Trigonal Na3W5 from first principles

This crystal was modelled from Na (Pm-3n) by replacing 62.5% of the Na by W in an ordered pattern.

Structure relaxed by PBE in the program GPAW.

Computing times, on virtual CPUs of a shared server
Method | k-points | One run
PBE (GPAW) | 6×6×6 | 3 min on 2 CPUs
r2SCAN (VASP) | 6×6×6 | not given
One run is the wall time to compute the 8-atom cell from scratch, at fixed geometry with those k-points, plus any analysis of its bands, orbitals and charges, which differs between methods.

A machine-learned potential finds that this structure, once disturbed, distorts and gains at least 299 meV per atom. The density of states is a broadened average over interpolated bands, and can be 20% or more from the value at the Fermi level itself.

The crystal is trigonal (R32). Its primitive cell in POSCAR format:
Na3W5
1.0
5.3233 -0.2047 -0.2047
-0.2047 5.3233 -0.2047
-0.2047 -0.2047 5.3233
W Na
5 3
Direct
0.972 0.972 0.972
0.5276 0.75 0.9724
0.75 0.9724 0.5276
0.528 0.528 0.528
0.9724 0.5276 0.75
0.4917 0.25 0.0083
0.0083 0.4917 0.25
0.25 0.0083 0.4917

Property | PBE
Formation energy (eV/atom) | 1.402
Volume per atom (Å³) | 18.77
Density of states within 0.4 eV of E_F (states/eV per atom) | 0.90

It has no band gap in PBE, and the states at the Fermi level are mainly W d. PBE in the program VASP has no result, as it relaxes the crystal to another structure. Local-orbital PBE in the program CP2K has no result, as it failed a test of convergence.

In PBE it is unstable against its elements.